Crystal record: Cd2GaPN4 (Pmn21)

This crystal was modelled from Mg2InPN4 (Pmn21) by replacing Mg by Cd, then replacing In by Ga.

How was it computed?
We optimised the atoms and lattice with plane-wave r2SCAN in our DFT code, keeping the symmetry. For comparison we relaxed it with the hybrid HSE06 (our DFT code) and PBEsol (our DFT code).

Computing times, on virtual CPUs of a shared AMD EPYC server
Method | k-points | One run
r2SCAN (our DFT code) | 4×4×4 | 63 s on 1 CPU
PBEsol (our DFT code) | 4×4×4 | 43 s on 1 CPU
r2SCAN+rVV10 (VASP) | 4×4×4 | not given
MGGAC (VASP) | 4×4×4 | not given
SOGGA11-X (VASP) | 2×2×3 | not given
HSE06 (our DFT code) | 3×3×3 | 86 s on 1 CPU
One run is the wall time to compute the 16-atom cell from scratch, at fixed geometry with those k-points, plus any analysis of its bands, orbitals and charges, which differs between methods. Semilocal runs correct the energies, forces and stresses of HSE06 (our DFT code) for a coarse k-mesh, and a single run's time leaves them out.

The formation energy's elemental references include orthorhombic P. The HSE06 k-mesh is coarse, which can put its gap about 0.1 eV off.

What does the calculation predict?
Property | r2SCAN | HSE06 | PBEsol
Band gap (eV) | 1.10 | 2.04 | 0.78
Formation energy (eV/atom) | −0.312 | −0.207 | −0.264
Volume per atom (Å³) | 12.32 | 12.28 | 12.22
Bulk modulus (GPa) | n/a | n/a | 166
Harmonic-mean electron mass (m_e) | 0.238 | 0.268 | 0.224
Harmonic-mean hole mass (m_e) | 1.24 | 1.23 | 1.18

In r2SCAN the gap is direct; the valence edge is mainly N p; the conduction edge is mainly Cd s and N s. SOGGA11-X typically makes a semiconductor's gap 1.6 eV too wide. The hybrid SOGGA11-X in the program VASP disagrees on the band gap, giving 4.01 eV.

What is known of its stability?
At 0 K, r2SCAN finds no imaginary vibration at the zone centre.

Where are the atoms?
The crystal is orthorhombic (Pmn21). Its primitive cell in extended XYZ format, in Å:
16
Lattice="6.172 0 0 0 5.9723 0 0 0 5.3468" pbc="T T T"
N 0 3.5 4.612
N 3.086 2.472 1.939
N 0 2.202 1.66
N 3.086 3.77 4.333
N 1.393 1.201 4.936
N 1.693 4.771 2.262
N 4.779 1.201 4.936
N 4.479 4.771 2.262
Cd 1.522 4.985 0.015
Cd 1.564 0.987 2.689
Cd 4.65 4.985 0.015
Cd 4.608 0.987 2.689
P 0 2.042 0.029
P 3.086 3.93 2.702
Ga 0 3.803 2.696
Ga 3.086 2.169 0.023